Relaxed structures: Pd9CuSn2

A uniaxial stress strained Pd9CuSn2 along [110]. Positive strain is tensile. The atoms and the rest of the lattice relaxed, so that the only stress is the imposed one.

Pd9CuSn2 (P4/mmm), relaxed in PBEsol (VASP):
{"group": "P4/mmm", "cell": {"a": 3.948, "c": 11.619}, "sites": [["Cu", "1c", 0.5, 0.5, 0], ["Pd", "1a", 0, 0, 0], ["Pd", "2e", 0, 0.5, 0.5], ["Pd", "2g", 0, 0, 0.3297], ["Pd", "4i", 0, 0.5, 0.1576], ["Sn", "2h", 0.5, 0.5, 0.3257]]}

Pd9CuSn2 (P4/mmm), -2% uniaxial strain along [110], relaxed in r2SCAN (VASP):
{"group": "Cmmm", "cell": {"a": 5.529, "b": 5.633, "c": 11.875}, "sites": [["Cu", "2b", 0, 0.5, 0], ["Pd", "2a", 0, 0, 0], ["Pd", "4f", 0.25, 0.25, 0.5], ["Pd", "4k", 0, 0, 0.3301], ["Pd", "8m", 0.25, 0.25, 0.1582], ["Sn", "4l", 0, 0.5, 0.3259]]}

Pd9CuSn2 (P4/mmm), -2% uniaxial strain along [110], relaxed in PBEsol (VASP):
{"group": "Cmmm", "cell": {"a": 5.472, "b": 5.578, "c": 11.808}, "sites": [["Cu", "2b", 0, 0.5, 0], ["Pd", "2a", 0, 0, 0], ["Pd", "4f", 0.25, 0.25, 0.5], ["Pd", "4k", 0, 0, 0.3302], ["Pd", "8m", 0.25, 0.25, 0.1578], ["Sn", "4l", 0, 0.5, 0.3259]]}

Pd9CuSn2 (P4/mmm), -1% uniaxial strain along [110], relaxed in r2SCAN (VASP):
{"group": "Cmmm", "cell": {"a": 5.586, "b": 5.637, "c": 11.777}, "sites": [["Cu", "2b", 0, 0.5, 0], ["Pd", "2a", 0, 0, 0], ["Pd", "4f", 0.25, 0.25, 0.5], ["Pd", "4k", 0, 0, 0.3299], ["Pd", "8m", 0.25, 0.25, 0.1581], ["Sn", "4l", 0, 0.5, 0.3257]]}

Pd9CuSn2 (P4/mmm), -1% uniaxial strain along [110], relaxed in PBEsol (VASP):
{"group": "Cmmm", "cell": {"a": 5.528, "b": 5.581, "c": 11.714}, "sites": [["Cu", "2b", 0, 0.5, 0], ["Pd", "2a", 0, 0, 0], ["Pd", "4f", 0.25, 0.25, 0.5], ["Pd", "4k", 0, 0, 0.3299], ["Pd", "8m", 0.25, 0.25, 0.1577], ["Sn", "4l", 0, 0.5, 0.3258]]}

Pd9CuSn2 (P4/mmm), +1% uniaxial strain along [110], relaxed in r2SCAN (VASP):
{"group": "Cmmm", "cell": {"a": 5.649, "b": 5.699, "c": 11.567}, "sites": [["Cu", "2b", 0, 0.5, 0], ["Pd", "2a", 0, 0, 0], ["Pd", "4f", 0.25, 0.25, 0.5], ["Pd", "4k", 0, 0, 0.3293], ["Pd", "8m", 0.25, 0.25, 0.1579], ["Sn", "4l", 0, 0.5, 0.3253]]}

Pd9CuSn2 (P4/mmm), +1% uniaxial strain along [110], relaxed in PBEsol (VASP):
{"group": "Cmmm", "cell": {"a": 5.587, "b": 5.639, "c": 11.523}, "sites": [["Cu", "2b", 0, 0.5, 0], ["Pd", "2a", 0, 0, 0], ["Pd", "4f", 0.25, 0.25, 0.5], ["Pd", "4k", 0, 0, 0.3294], ["Pd", "8m", 0.25, 0.25, 0.1575], ["Sn", "4l", 0, 0.5, 0.3255]]}

Pd9CuSn2 (P4/mmm), +2% uniaxial strain along [110], relaxed in r2SCAN (VASP):
{"group": "Cmmm", "cell": {"a": 5.655, "b": 5.755, "c": 11.464}, "sites": [["Cu", "2b", 0, 0.5, 0], ["Pd", "2a", 0, 0, 0], ["Pd", "4f", 0.25, 0.25, 0.5], ["Pd", "4k", 0, 0, 0.3291], ["Pd", "8m", 0.25, 0.25, 0.1578], ["Sn", "4l", 0, 0.5, 0.325]]}

Pd9CuSn2 (P4/mmm), +2% uniaxial strain along [110], relaxed in PBEsol (VASP):
{"group": "Cmmm", "cell": {"a": 5.59, "b": 5.695, "c": 11.427}, "sites": [["Cu", "2b", 0, 0.5, 0], ["Pd", "2a", 0, 0, 0], ["Pd", "4f", 0.25, 0.25, 0.5], ["Pd", "4k", 0, 0, 0.3292], ["Pd", "8m", 0.25, 0.25, 0.1574], ["Sn", "4l", 0, 0.5, 0.3253]]}

Pd9CuSn2 (P4/mmm), +2% uniaxial strain along [110], other dimensions held, relaxed in r2SCAN (VASP):
{"group": "Cmmm", "cell": {"a": 5.642, "b": 5.755, "c": 11.673}, "sites": [["Cu", "2b", 0, 0.5, 0], ["Pd", "2a", 0, 0, 0], ["Pd", "4f", 0.25, 0.25, 0.5], ["Pd", "4k", 0, 0, 0.3295], ["Pd", "8m", 0.25, 0.25, 0.158], ["Sn", "4l", 0, 0.5, 0.3253]]}

Pd9CuSn2 (P4/mmm), +2% uniaxial strain along [110], other dimensions held, relaxed in PBEsol (VASP):
{"group": "Cmmm", "cell": {"a": 5.584, "b": 5.695, "c": 11.619}, "sites": [["Cu", "2b", 0, 0.5, 0], ["Pd", "2a", 0, 0, 0], ["Pd", "4f", 0.25, 0.25, 0.5], ["Pd", "4k", 0, 0, 0.3295], ["Pd", "8m", 0.25, 0.25, 0.1576], ["Sn", "4l", 0, 0.5, 0.3254]]}
